Relaxed structures: HfSiO4

In HfSiO4, one O atom in 24 (next to 1 Si) was replaced by N, P or Cl. All runs used one cell of 36 atoms, in which the atoms and the lattice relaxed.

N substituting for O (next to 1 Si) in HfSiO4 (P-6m2), 1 in 24, spin-polarized, relaxed in PBEsol:
36
Lattice="0 9.4394 -0.0423 8.7511 -0.0226 5.0412 8.7511 0.0226 -5.0412" pbc="T T T"
O 7.141 2.179 -2.606
O 10.361 2.179 -2.606
O 7.162 7.331 -2.627
O 10.34 7.331 -2.627
Hf 8.751 2.835 -1.767
O 8.751 4.78 -1.773
Hf 2.925 2.791 -1.685
Hf 14.577 2.791 -1.685
O 2.938 4.723 -1.699
O 14.564 4.723 -1.699
Hf 2.927 6.657 -1.715
Hf 8.751 6.706 -1.72
O 2.93 2.162 0.138
N 8.751 2.169 0.123
O 14.573 2.162 0.138
O 2.919 7.272 0.113
O 8.751 7.304 0.119
O 14.583 7.272 0.113
Si 2.921 7.82 1.643
Si 14.581 7.82 1.643
O 2.934 -0.003 1.659
O 14.568 -0.003 1.659
Si 2.931 1.609 1.665
Si 8.751 1.572 1.72
Si 14.571 1.609 1.665
Si 8.751 7.783 1.671
O 8.751 9.395 1.762
O 4.257 2.142 2.433
O 13.245 2.142 2.433
O 7.421 7.218 2.416
O 10.081 7.218 2.416
O 4.247 7.28 2.412
O 13.255 7.28 2.412
O 7.41 2.12 2.458
O 10.092 2.12 2.458
Hf 5.824 6.634 3.326

P substituting for O (next to 1 Si) in HfSiO4 (P-6m2), 1 in 24, spin-polarized, relaxed in PBEsol:
36
Lattice="0 9.1538 -0.0662 8.7241 -0.0353 5.0118 8.7241 0.0353 -5.0118" pbc="T T T"
Si 5.748 1.596 -3.057
Si 11.701 1.596 -3.057
O 7.137 7.124 -2.968
O 10.311 7.124 -2.968
O 8.724 4.536 -2.275
O 7.117 1.837 -2.205
O 10.332 1.837 -2.205
O 4.477 2.026 -2.148
O 12.971 2.026 -2.148
Hf 8.724 6.473 -2.096
Hf 8.724 2.736 -1.635
Hf 2.845 2.647 -1.337
Hf 14.603 2.647 -1.337
O 8.724 7.025 -0.246
O 2.94 7.188 -0.235
O 14.508 7.188 -0.235
O 2.93 2.443 0.59
O 14.519 2.443 0.59
P 8.724 3.365 0.851
O 8.724 0.086 1.239
Si 2.975 7.557 1.345
Si 8.724 7.607 1.271
Si 14.473 7.557 1.345
O 3.137 0.005 1.553
O 14.311 0.005 1.553
Si 8.724 1.501 2.054
O 4.234 6.819 2.058
O 13.214 6.819 2.058
O 7.396 7.103 2.057
O 10.052 7.103 2.057
O 7.383 1.59 2.988
O 10.066 1.59 2.988
Hf 5.87 6.4 3.007
Hf 11.578 6.4 3.007
O 6.036 4.484 3.235
O 11.412 4.484 3.235
